Relaxed structures: Sn2GeSiO8

In Sn2GeSiO8, one Sn atom in 8 (site 2 of 2) was replaced by W, Pb or Bi. All runs used one cell of 48 atoms, in which the atoms and the lattice relaxed.

Sn2GeSiO8 (Imm2), relaxed in r2SCAN:
{"group": "Imm2", "cell": {"a": 6.42, "b": 6.454, "c": 5.978}, "sites": [["Ge", "2a", 0, 0, 0.2474], ["O", "4c", 0.185, 0.5, 0.2801], ["O", "4c", 0.1884, 0.5, 0.7212], ["O", "4d", 0, 0.192, 0.0178], ["O", "4d", 0, 0.1986, 0.4837], ["Si", "2b", 0, 0.5, 0.4965], ["Sn", "2a", 0, 0, 0.7503], ["Sn", "2b", 0, 0.5, 0.0003]]}

Sn2GeSiO8 (Imm2), relaxed in r2SCAN+rVV10:
{"group": "Imm2", "cell": {"a": 6.398, "b": 6.432, "c": 5.976}, "sites": [["Ge", "2a", 0, 0, 0.2474], ["O", "4c", 0.1853, 0.5, 0.2799], ["O", "4c", 0.1889, 0.5, 0.7214], ["O", "4d", 0, 0.1921, 0.0178], ["O", "4d", 0, 0.1992, 0.4837], ["Si", "2b", 0, 0.5, 0.4965], ["Sn", "2a", 0, 0, 0.7502], ["Sn", "2b", 0, 0.5, 0.0003]]}

Sn2GeSiO8 (Imm2), relaxed in HISS:
{"group": "Imm2", "cell": {"a": 6.37, "b": 6.399, "c": 5.925}, "sites": [["Ge", "2a", 0, 0, 0.2473], ["O", "4c", 0.1854, 0.5, 0.2794], ["O", "4c", 0.1887, 0.5, 0.7219], ["O", "4d", 0, 0.1921, 0.0177], ["O", "4d", 0, 0.1983, 0.4837], ["Si", "2b", 0, 0.5, 0.4966], ["Sn", "2a", 0, 0, 0.7504], ["Sn", "2b", 0, 0.5, 0.0003]]}

W substituting for Sn (site 2 of 2) in Sn2GeSiO8 (Imm2), 1 in 8, spin-polarized, relaxed in r2SCAN:
{"group": "Fmm2", "cell": {"a": 12.815, "b": 12.883, "c": 11.978}, "sites": [["Ge", "8c", 0, 0.2499, 0.3739], ["Ge", "8d", 0.2487, 0, 0.1238], ["O", "8c", 0, 0.1504, 0.492], ["O", "8c", 0, 0.1505, 0.9917], ["O", "8c", 0, 0.1507, 0.2582], ["O", "8c", 0, 0.1548, 0.7589], ["O", "8d", 0.0911, 0, 0.3903], ["O", "8d", 0.0927, 0, 0.8898], ["O", "8d", 0.093, 0, 0.1113], ["O", "8d", 0.0944, 0, 0.6113], ["O", "16e", 0.1556, 0.249, 0.3602], ["O", "16e", 0.1574, 0.2493, 0.1399], ["O", "16e", 0.2495, 0.0997, 0.7418], ["O", "16e", 0.2499, 0.096, 0.5087], ["Si", "4a", 0, 0, 0.4997], ["Si", "4a", 0, 0, 0.9984], ["Si", "8b", 0.25, 0.25, 0.248], ["Sn", "4a", 0, 0, 0.7505], ["Sn", "8b", 0.25, 0.25, 0.4999], ["Sn", "8c", 0, 0.2498, 0.1248], ["Sn", "8d", 0.2494, 0, 0.3747], ["W", "4a", 0, 0, 0.2519]]}

W substituting for Sn (site 2 of 2) in Sn2GeSiO8 (Imm2), 1 in 8, spin-polarized, relaxed in PBEsol (doubtful):
{"group": "Fmm2", "cell": {"a": 12.822, "b": 12.897, "c": 12.047}, "sites": [["Ge", "8c", 0, 0.2498, 0.8749], ["Ge", "8d", 0.2489, 0, 0.1243], ["O", "8c", 0, 0.1478, 0.2597], ["O", "8c", 0, 0.1495, 0.9924], ["O", "8c", 0, 0.1507, 0.4921], ["O", "8c", 0, 0.156, 0.7588], ["O", "8d", 0.0895, 0, 0.388], ["O", "8d", 0.0914, 0, 0.1135], ["O", "8d", 0.0929, 0, 0.8891], ["O", "8d", 0.0943, 0, 0.6107], ["O", "16e", 0.1552, 0.2479, 0.3603], ["O", "16e", 0.1572, 0.2479, 0.1401], ["O", "16e", 0.2476, 0.1004, 0.742], ["O", "16e", 0.2497, 0.0958, 0.0084], ["Si", "4a", 0, 0, 0.4997], ["Si", "4a", 0, 0, 0.9967], ["Si", "8b", 0.25, 0.25, 0.2483], ["Sn", "4a", 0, 0, 0.75], ["Sn", "8b", 0.25, 0.25, 0.4999], ["Sn", "8c", 0, 0.2494, 0.1248], ["Sn", "8d", 0.248, 0, 0.3739], ["W", "4a", 0, 0, 0.2496]]}

W substituting for Sn (site 2 of 2) in Sn2GeSiO8 (Imm2), 1 in 8, spin-polarized, relaxed in r2SCAN+rVV10:
{"group": "Fmm2", "cell": {"a": 12.773, "b": 12.841, "c": 11.973}, "sites": [["Ge", "8c", 0, 0.2499, 0.1261], ["Ge", "8d", 0.249, 0, 0.3762], ["O", "8c", 0, 0.15, 0.008], ["O", "8c", 0, 0.1503, 0.5083], ["O", "8c", 0, 0.1508, 0.2418], ["O", "8c", 0, 0.1547, 0.7412], ["O", "8d", 0.0912, 0, 0.1099], ["O", "8d", 0.0928, 0, 0.6102], ["O", "8d", 0.0933, 0, 0.3887], ["O", "8d", 0.0947, 0, 0.8887], ["O", "16e", 0.1553, 0.2489, 0.1397], ["O", "16e", 0.1573, 0.2493, 0.3601], ["O", "16e", 0.2494, 0.0999, 0.7581], ["O", "16e", 0.2499, 0.096, 0.9913], ["Si", "4a", 0, 0, 0.0003], ["Si", "4a", 0, 0, 0.5015], ["Si", "8b", 0.25, 0.25, 0.252], ["Sn", "4a", 0, 0, 0.7495], ["Sn", "8b", 0.25, 0.25, 0.0001], ["Sn", "8c", 0, 0.2499, 0.3753], ["Sn", "8d", 0.2494, 0, 0.1253], ["W", "4a", 0, 0, 0.2482]]}

W substituting for Sn (site 2 of 2) in Sn2GeSiO8 (Imm2), 1 in 8, spin-polarized, relaxed in HSE06:
{"group": "Fmm2", "cell": {"a": 12.8, "b": 12.871, "c": 11.925}, "sites": [["Ge", "8c", 0, 0.2498, 0.1263], ["Ge", "8d", 0.2476, 0, 0.3763], ["O", "8c", 0, 0.1509, 0.5086], ["O", "8c", 0, 0.1512, 0.008], ["O", "8c", 0, 0.1514, 0.2416], ["O", "8c", 0, 0.1549, 0.7412], ["O", "8d", 0.0914, 0, 0.109], ["O", "8d", 0.0927, 0, 0.6105], ["O", "8d", 0.0933, 0, 0.3892], ["O", "8d", 0.0944, 0, 0.8886], ["O", "16e", 0.1558, 0.2493, 0.1397], ["O", "16e", 0.1575, 0.2496, 0.3602], ["O", "16e", 0.2499, 0.0993, 0.7583], ["O", "16e", 0.25, 0.096, 0.4914], ["Si", "4a", 0, 0, 0.0001], ["Si", "4a", 0, 0, 0.5014], ["Si", "8b", 0.25, 0.25, 0.2519], ["Sn", "4a", 0, 0, 0.7497], ["Sn", "8b", 0.25, 0.25, 0], ["Sn", "8c", 0, 0.2495, 0.3751], ["Sn", "8d", 0.2493, 0, 0.1252], ["W", "4a", 0, 0, 0.2476]]}

W substituting for Sn (site 2 of 2) in Sn2GeSiO8 (Imm2), 1 in 8, spin-polarized, relaxed in HISS:
{"group": "Fmm2", "cell": {"a": 12.714, "b": 12.78, "c": 11.865}, "sites": [["Ge", "8c", 0, 0.25, 0.1262], ["Ge", "8d", 0.2484, 0, 0.3764], ["O", "8c", 0, 0.1509, 0.5084], ["O", "8c", 0, 0.151, 0.008], ["O", "8c", 0, 0.1519, 0.2415], ["O", "8c", 0, 0.1546, 0.7412], ["O", "8d", 0.0917, 0, 0.1093], ["O", "8d", 0.0929, 0, 0.6107], ["O", "8d", 0.0937, 0, 0.3893], ["O", "8d", 0.0946, 0, 0.8884], ["O", "16e", 0.1554, 0.2494, 0.1393], ["O", "16e", 0.1573, 0.2496, 0.3604], ["O", "16e", 0.2499, 0.0961, 0.9914], ["O", "16e", 0.25, 0.0994, 0.7582], ["Si", "4a", 0, 0, 0.0003], ["Si", "4a", 0, 0, 0.5015], ["Si", "8b", 0.25, 0.25, 0.2519], ["Sn", "4a", 0, 0, 0.7497], ["Sn", "8b", 0.25, 0.25, 0], ["Sn", "8c", 0, 0.2497, 0.3751], ["Sn", "8d", 0.2495, 0, 0.1251], ["W", "4a", 0, 0, 0.248]]}

Pb substituting for Sn (site 2 of 2) in Sn2GeSiO8 (Imm2), 1 in 8, relaxed in r2SCAN:
{"group": "Fmm2", "cell": {"a": 12.859, "b": 12.974, "c": 12.006}, "sites": [["Ge", "8c", 0, 0.2477, 0.8744], ["Ge", "8d", 0.2494, 0, 0.623], ["O", "8c", 0, 0.1509, 0.992], ["O", "8c", 0, 0.1515, 0.4919], ["O", "8c", 0, 0.1527, 0.7589], ["O", "8c", 0, 0.1589, 0.2597], ["O", "8d", 0.0925, 0, 0.8888], ["O", "8d", 0.0938, 0, 0.3957], ["O", "8d", 0.0941, 0, 0.6116], ["O", "8d", 0.0957, 0, 0.1044], ["O", "16e", 0.1562, 0.2486, 0.8607], ["O", "16e", 0.1577, 0.2493, 0.6402], ["O", "16e", 0.2483, 0.0986, 0.2416], ["O", "16e", 0.2496, 0.0962, 0.5087], ["Pb", "4a", 0, 0, 0.2496], ["Si", "4a", 0, 0, 0.5002], ["Si", "4a", 0, 0, 0.9961], ["Si", "8b", 0.25, 0.25, 0.2484], ["Sn", "4a", 0, 0, 0.7501], ["Sn", "8b", 0.25, 0.25, 0.0003], ["Sn", "8c", 0, 0.2483, 0.625], ["Sn", "8d", 0.2497, 0, 0.8753]]}

Pb substituting for Sn (site 2 of 2) in Sn2GeSiO8 (Imm2), 1 in 8, relaxed in PBEsol:
{"group": "Fmm2", "cell": {"a": 12.896, "b": 13.005, "c": 12.046}, "sites": [["Ge", "8c", 0, 0.2477, 0.6254], ["Ge", "8d", 0.2494, 0, 0.8768], ["O", "8c", 0, 0.1508, 0.5079], ["O", "8c", 0, 0.1513, 0.008], ["O", "8c", 0, 0.1528, 0.7412], ["O", "8c", 0, 0.159, 0.2405], ["O", "8d", 0.0923, 0, 0.6111], ["O", "8d", 0.0937, 0, 0.1044], ["O", "8d", 0.094, 0, 0.8885], ["O", "8d", 0.0956, 0, 0.3956], ["O", "16e", 0.1563, 0.2486, 0.6394], ["O", "16e", 0.1578, 0.2493, 0.8598], ["O", "16e", 0.2483, 0.0988, 0.2582], ["O", "16e", 0.2496, 0.0961, 0.9914], ["Pb", "4a", 0, 0, 0.2505], ["Si", "4a", 0, 0, 0.5037], ["Si", "4a", 0, 0, 0.9997], ["Si", "8b", 0.25, 0.25, 0.2514], ["Sn", "4a", 0, 0, 0.75], ["Sn", "8b", 0.25, 0.25, 0.4997], ["Sn", "8c", 0, 0.2482, 0.8751], ["Sn", "8d", 0.2496, 0, 0.6248]]}

Pb substituting for Sn (site 2 of 2) in Sn2GeSiO8 (Imm2), 1 in 8, relaxed in r2SCAN+rVV10:
{"group": "Fmm2", "cell": {"a": 12.814, "b": 12.926, "c": 12.003}, "sites": [["Ge", "8c", 0, 0.2478, 0.8745], ["Ge", "8d", 0.2495, 0, 0.623], ["O", "8c", 0, 0.1506, 0.992], ["O", "8c", 0, 0.1512, 0.4919], ["O", "8c", 0, 0.1527, 0.7589], ["O", "8c", 0, 0.1588, 0.2597], ["O", "8d", 0.0926, 0, 0.8888], ["O", "8d", 0.0939, 0, 0.3957], ["O", "8d", 0.0944, 0, 0.6117], ["O", "8d", 0.0959, 0, 0.1045], ["O", "16e", 0.1559, 0.2486, 0.8608], ["O", "16e", 0.1575, 0.2493, 0.6402], ["O", "16e", 0.2483, 0.099, 0.2417], ["O", "16e", 0.2496, 0.0963, 0.5087], ["Pb", "4a", 0, 0, 0.2495], ["Si", "4a", 0, 0, 0.5002], ["Si", "4a", 0, 0, 0.9961], ["Si", "8b", 0.25, 0.25, 0.2484], ["Sn", "4a", 0, 0, 0.75], ["Sn", "8b", 0.25, 0.25, 0.0003], ["Sn", "8c", 0, 0.2483, 0.625], ["Sn", "8d", 0.2497, 0, 0.8752]]}

Pb substituting for Sn (site 2 of 2) in Sn2GeSiO8 (Imm2), 1 in 8, relaxed in HSE06:
{"group": "Fmm2", "cell": {"a": 12.853, "b": 12.961, "c": 11.958}, "sites": [["Ge", "8c", 0, 0.2479, 0.6257], ["Ge", "8d", 0.2494, 0, 0.8769], ["O", "8c", 0, 0.1513, 0.508], ["O", "8c", 0, 0.1517, 0.0081], ["O", "8c", 0, 0.1528, 0.7412], ["O", "8c", 0, 0.1587, 0.2405], ["O", "8d", 0.0924, 0, 0.6112], ["O", "8d", 0.0936, 0, 0.1048], ["O", "8d", 0.094, 0, 0.8884], ["O", "8d", 0.0954, 0, 0.3951], ["O", "16e", 0.1563, 0.2488, 0.6393], ["O", "16e", 0.1578, 0.2494, 0.8599], ["O", "16e", 0.2485, 0.0983, 0.2583], ["O", "16e", 0.2496, 0.0961, 0.9913], ["Pb", "4a", 0, 0, 0.2504], ["Si", "4a", 0, 0, 0.5037], ["Si", "4a", 0, 0, 0.9998], ["Si", "8b", 0.25, 0.25, 0.2515], ["Sn", "4a", 0, 0, 0.7499], ["Sn", "8b", 0.25, 0.25, 0.4997], ["Sn", "8c", 0, 0.2483, 0.8749], ["Sn", "8d", 0.2496, 0, 0.6246]]}

Pb substituting for Sn (site 2 of 2) in Sn2GeSiO8 (Imm2), 1 in 8, relaxed in HISS:
{"group": "Fmm2", "cell": {"a": 12.755, "b": 12.857, "c": 11.894}, "sites": [["Ge", "8c", 0, 0.2479, 0.6257], ["Ge", "8d", 0.2496, 0, 0.877], ["O", "8c", 0, 0.1511, 0.508], ["O", "8c", 0, 0.1516, 0.0081], ["O", "8c", 0, 0.1528, 0.7412], ["O", "8c", 0, 0.1583, 0.2405], ["O", "8d", 0.0926, 0, 0.6114], ["O", "8d", 0.0938, 0, 0.1051], ["O", "8d", 0.0943, 0, 0.8881], ["O", "8d", 0.0957, 0, 0.3946], ["O", "16e", 0.156, 0.2488, 0.639], ["O", "16e", 0.1575, 0.2494, 0.8601], ["O", "16e", 0.2485, 0.0985, 0.2583], ["O", "16e", 0.2497, 0.0962, 0.9913], ["Pb", "4a", 0, 0, 0.2504], ["Si", "4a", 0, 0, 0.5037], ["Si", "4a", 0, 0, 0.9999], ["Si", "8b", 0.25, 0.25, 0.2515], ["Sn", "4a", 0, 0, 0.75], ["Sn", "8b", 0.25, 0.25, 0.4997], ["Sn", "8c", 0, 0.2484, 0.8749], ["Sn", "8d", 0.2497, 0, 0.6246]]}

Bi substituting for Sn (site 2 of 2) in Sn2GeSiO8 (Imm2), 1 in 8, relaxed in r2SCAN:
{"group": "Fmm2", "cell": {"a": 12.871, "b": 13.027, "c": 12.04}, "sites": [["Bi", "4a", 0, 0, 0.2494], ["Ge", "8c", 0, 0.246, 0.875], ["Ge", "8d", 0.2491, 0, 0.6223], ["O", "8c", 0, 0.151, 0.9923], ["O", "8c", 0, 0.1518, 0.7588], ["O", "8c", 0, 0.1521, 0.4921], ["O", "8c", 0, 0.1614, 0.2609], ["O", "8d", 0.0924, 0, 0.888], ["O", "8d", 0.0941, 0, 0.3986], ["O", "8d", 0.0941, 0, 0.612], ["O", "8d", 0.0966, 0, 0.1004], ["O", "16e", 0.1564, 0.2477, 0.8607], ["O", "16e", 0.1578, 0.2491, 0.6405], ["O", "16e", 0.2472, 0.0981, 0.2415], ["O", "16e", 0.249, 0.0964, 0.5084], ["Si", "4a", 0, 0, 0.5016], ["Si", "4a", 0, 0, 0.9947], ["Si", "8b", 0.25, 0.25, 0.2487], ["Sn", "4a", 0, 0, 0.7498], ["Sn", "8b", 0.25, 0.25, 0.0004], ["Sn", "8c", 0, 0.2473, 0.6253], ["Sn", "8d", 0.2494, 0, 0.8753]]}

Bi substituting for Sn (site 2 of 2) in Sn2GeSiO8 (Imm2), 1 in 8, relaxed in PBEsol:
{"group": "Fmm2", "cell": {"a": 12.908, "b": 13.054, "c": 12.081}, "sites": [["Bi", "4a", 0, 0, 0.2507], ["Ge", "8c", 0, 0.2461, 0.6248], ["Ge", "8d", 0.249, 0, 0.8774], ["O", "8c", 0, 0.1507, 0.5074], ["O", "8c", 0, 0.1518, 0.0079], ["O", "8c", 0, 0.1519, 0.7413], ["O", "8c", 0, 0.1612, 0.2393], ["O", "8d", 0.0922, 0, 0.6118], ["O", "8d", 0.0939, 0, 0.1019], ["O", "8d", 0.094, 0, 0.8882], ["O", "8d", 0.0965, 0, 0.3992], ["O", "16e", 0.1565, 0.2478, 0.6394], ["O", "16e", 0.1579, 0.2492, 0.8595], ["O", "16e", 0.2472, 0.0984, 0.2584], ["O", "16e", 0.249, 0.0963, 0.9917], ["Si", "4a", 0, 0, 0.5051], ["Si", "4a", 0, 0, 0.9984], ["Si", "8b", 0.25, 0.25, 0.2512], ["Sn", "4a", 0, 0, 0.7502], ["Sn", "8b", 0.25, 0.25, 0.4997], ["Sn", "8c", 0, 0.2472, 0.8749], ["Sn", "8d", 0.2493, 0, 0.6248]]}

Bi substituting for Sn (site 2 of 2) in Sn2GeSiO8 (Imm2), 1 in 8, relaxed in r2SCAN+rVV10:
{"group": "Fmm2", "cell": {"a": 12.826, "b": 12.978, "c": 12.037}, "sites": [["Bi", "4a", 0, 0, 0.2493], ["Ge", "8c", 0, 0.246, 0.8751], ["Ge", "8d", 0.249, 0, 0.6223], ["O", "8c", 0, 0.1507, 0.9923], ["O", "8c", 0, 0.1517, 0.4921], ["O", "8c", 0, 0.1518, 0.7588], ["O", "8c", 0, 0.1613, 0.2609], ["O", "8d", 0.0925, 0, 0.888], ["O", "8d", 0.0942, 0, 0.3984], ["O", "8d", 0.0944, 0, 0.6121], ["O", "8d", 0.0969, 0, 0.1004], ["O", "16e", 0.1561, 0.2477, 0.8608], ["O", "16e", 0.1577, 0.2491, 0.6404], ["O", "16e", 0.2472, 0.0985, 0.2415], ["O", "16e", 0.2489, 0.0964, 0.5084], ["Si", "4a", 0, 0, 0.5015], ["Si", "4a", 0, 0, 0.9947], ["Si", "8b", 0.25, 0.25, 0.2487], ["Sn", "4a", 0, 0, 0.7498], ["Sn", "8b", 0.25, 0.25, 0.0004], ["Sn", "8c", 0, 0.2473, 0.6252], ["Sn", "8d", 0.2495, 0, 0.8752]]}
